Crystal record: TaPt7 (Fm-3m)

TaPt7 was modelled from TaIr7 (Fm-3m) by replacing Ir by Pt.

VASP relaxed the cell in r2SCAN, with PBE PAW potentials (Ta_pv, Pt), a 450 eV cutoff, Gaussian smearing of 0.1 eV. That geometry also served for the hybrid HSE06 (VASP) and RPA@r2SCAN (VASP). A copy was also relaxed with the machine-learned potential PET-MAD-S 1.6.

Computing times, on virtual CPUs of a shared Intel Xeon server
Method | k-points | One run
r2SCAN (VASP) | 8×8×8 | not given
r2SCAN (GPAW) | 8×8×8 | 2.8 min on 8 CPUs
MS2 (VASP) | 8×8×8 | not given
MS-B86bl (VASP) | 8×8×8 | not given
HSE06 (VASP) | 6×6×6 | not given
RPA@r2SCAN (VASP) | n/a | not given
PET-MAD-S 1.6 | n/a | under 1 s on 1 CPU
One run is the wall time to compute the 8-atom cell from scratch, at fixed geometry with those k-points, plus any analysis of its bands, orbitals and charges, which differs between methods. HSE06 (VASP) takes its exact exchange from every second k-point along each axis. The RPA's time for a cell covers about twenty starts of its program, on the primitive cell and several k-meshes, which count as one run.

The RPA's numerical error is about 5 meV per atom in a crystal with a clear gap and 15 in one without, or at times three times that, so it doesn't resolve smaller differences. HSE06 tends to make a metal's bands too wide and its moments too large, so a GGA is often nearer to measurement. The density of states is a broadened average over interpolated bands, and can be 20% or more from the value at the Fermi level itself.

The crystal is cubic, Fm-3m (No. 225), with a = 7.921 Å. Its sites are Ta 4a (0, 0, 0); Pt 4b (0, 0, 1/2), 24d (0, 1/4, 1/4).

Property | Method and value
Formation energy (eV/atom) | r2SCAN gives −0.340, RPA@r2SCAN gives −0.358, PET-MAD-S 1.6 gives −0.366
Volume per atom (Å³) | r2SCAN gives 15.53, PET-MAD-S 1.6 gives 15.55
Bulk modulus (GPa) | PET-MAD-S 1.6 gives 237
Density of states at E_F (states/eV per atom) | r2SCAN gives 0.87, HSE06 gives 0.73

It has no band gap in r2SCAN, and the states at the Fermi level are mainly Pt d. It has none in HSE06 either. The tight-binding model GFN1-xTB disagrees on the volume per atom, giving 16.71 Å³.

At 0 K, PET-MAD-S 1.6 finds no imaginary vibration in a supercell of 64 atoms.